Crystal record: CoCu4 (C2/m)

The starting structure is that of Cu (Fm-3m), with 1/5 of the Cu replaced by Co in one ordered arrangement.

Structure relaxed by PBEsol in the program VASP. Relaxed separately: the machine-learned potential MACE-MPA-0.

Computing times, on virtual CPUs of a shared server
Method | k-points | One run
PBEsol (VASP) | 14×14×14 | 3.2 min on 16 CPUs
MACE-MPA-0 | n/a | under 1 s on 1 CPU
One run is the wall time to compute the 5-atom cell from scratch, at fixed geometry with those k-points, plus any analysis of its bands, orbitals and charges, which differs between methods.

The density of states is a broadened average over interpolated bands, and can be 20% or more from the value at the Fermi level itself. Bulk CoCu4 was computed with parallel spins. At its relaxed geometry under PBEsol, one antiparallel start ends about 140 meV per magnetic atom higher, and no other order was tried.

The crystal is monoclinic (C2/m). Its primitive cell in fractional coordinates:
a, b, c = 2.472, 4.348, 5.672 Å; α, β, γ = 74.67°, 102.59°, 106.52°
Co 0.5 0 0
Cu 0.7017 0.6015 0.8019
Cu 0.099 0.8007 0.3972
Cu 0.901 0.1993 0.6028
Cu 0.2983 0.3985 0.1981

Property | PBEsol | MACE-MPA-0
Formation energy (eV/atom) | 0.100 | 0.101
Spin moment per atom (μB) | 0.28 | n/a
Volume per atom (Å³) | 11.14 | 11.78
Bulk modulus (GPa) | n/a | 140
Density of states at E_F (states/eV per atom) | 0.74 | n/a

It has no band gap in PBEsol, and the states at the Fermi level are mainly Co d and Cu d.

At 0 K, MACE-MPA-0 finds no imaginary vibration in a supercell of 80 atoms. In PBEsol it is unstable against its elements.